Sc3Ti3FeSb2 (P-62m)

Sc3Ti3FeSb2 was built from Sc3Zr3FeBi2 (P-62m) by replacing Zr by Ti, then replacing Bi by Sb.

Method
VASP relaxed the cell in PBEsol, with PBE PAW potentials (Sc_sv, Ti_sv, Fe, Sb), a 450 eV cutoff, Gaussian smearing of 0.1 eV. A copy was also relaxed with TPSS (VASP).

Computing times, on virtual CPUs of a shared Intel Xeon server
Method | k-points | One run
PBEsol (VASP) | 5×5×8 | not given
TPSS (VASP) | 5×5×8 | not given
PBEsol+DMFT (w2dynamics) | 10×6×6 | 15 min on 8 CPUs
One run is the wall time to compute the 9-atom cell from scratch, at fixed geometry with those k-points, plus any analysis of its bands, orbitals and charges, which differs between methods. DMFT's k-points and times are for primitive cells, which can have fewer atoms, and one run covers its bands and all the iterations of its loop.

The anisotropy is the energy with the spins across an axis, as a mean over such directions, less that with them along it. Here that axis is the crystal's main axis of symmetry. It is the spin-orbit part alone, with no dipolar or shape energy, for a perfectly ordered crystal at 0 K, from the magnetic force theorem on a finer k-mesh than the one listed (in the first method, 10×10×17). In tests on 17 metals, PBEsol gave the measured sign for 16, but came within a factor of two for only 10. The spins were started parallel, and another order may lie lower.

Properties
Property | PBEsol | TPSS
Formation energy (eV/atom) | −0.563 | −0.543
Spin moment per atom (μB) | 0.24 | 0.30
Volume per atom (Å³) | 19.22 | 19.72
Magnetocrystalline anisotropy (positive for an easy axis), in meV/atom | −0.012 | n/a
Magnetocrystalline anisotropy per volume (positive for an easy axis), in MJ/m³ | −0.10 | n/a

It has no band gap in PBEsol, and the states at the Fermi level are mainly Ti d, Sc d and Fe d. WC in the program GPAW has no result, as it didn't converge within the allowed steps. Dynamical mean-field theory (PBEsol+DMFT in w2dynamics; U = 6.6 eV and J = 0.82 eV on Fe d; U = 3.7 eV and J = 0.57 eV on Ti d; a static U of 2 eV on Sb p) describes the paramagnet at 600 K. Such results depend on U and J, and some true Mott insulators stay metals. The paramagnet is a Fermi liquid. It has a mass enhancement of 1.2 and no large unscreened d moment.

Structure
The crystal is hexagonal (P-62m). Its primitive cell in fractional coordinates:
a, b, c = 7.264, 7.264, 3.785 Å; α, β, γ = 90°, 90°, 120°
Sc 0.3907 0 0
Sc 0.6093 0.6093 0
Sc 0 0.3907 0
Fe 0 0 0
Ti 0.7796 0 0.5
Ti 0.2204 0.2204 0.5
Ti 0 0.7796 0.5
Sb 0.3333 0.6667 0.5
Sb 0.6667 0.3333 0.5